Crystal record: TaNbSi4 (P2)

The starting structure is that of TaSi2 (P6_422), with half of the Ta replaced by Nb in one ordered arrangement.

How was it computed?
PBEsol: plane-wave DFT (GPAW), gave the structure
PET-MAD-S 1.6: machine-learned potential, relaxed for itself

Computing times, on virtual CPUs of a shared server
Method | k-points | One run
PBEsol (GPAW) | 6×4×5 | 2.3 min on 8 CPUs
SCAN (VASP) | 6×4×5 | not given
PET-MAD-S 1.6 | n/a | 1.4 s on 1 CPU
One run is the wall time to compute the 18-atom cell from scratch, at fixed geometry with those k-points, plus any analysis of its bands, orbitals and charges, which differs between methods.

The density of states is a broadened average over interpolated bands, and can be 20% or more from the value at the Fermi level itself.

Where are the atoms?
data_TaNbSi4
_symmetry_space_group_name_H-M 'P2'
_symmetry_Int_Tables_number 3
_cell_length_a 4.771
_cell_length_b 8.26
_cell_length_c 6.568
_cell_angle_alpha 90
_cell_angle_beta 90
_cell_angle_gamma 90
loop_
_atom_site_label
_atom_site_fract_x
_atom_site_fract_y
_atom_site_fract_z
Si1 0.261 0.4193 0.3333
Si2 0.2397 0.0799 0.3332
Si3 0.5 0.3398 0
Si4 0 0.1596 0
Si5 0.2393 0.9212 0.6669
Si6 0.2617 0.5794 0.6668
Si7 0 0.8413 0
Si8 0.5 0.6595 0
Nb1 0.5 0.9995 0
Nb2 0.2492 0.2503 0.6671
Ta1 0 0.5006 0
Ta2 0.249 0.7497 0.3337

What does the calculation predict?
Method | Formation energy (eV/atom) | Volume per atom (Å³) | Bulk modulus (GPa) | Density of states within 0.4 eV of E_F (states/eV per atom)
PBEsol | −0.621 | 14.38 | n/a | 0.31
PET-MAD-S 1.6 | −0.498 | 14.36 | 162 | n/a

It has no band gap in PBEsol, and the states at the Fermi level are mainly Nb d and Ta d.

What is known of its stability?
At 0 K, PET-MAD-S 1.6 finds no imaginary vibration in a supercell of 72 atoms.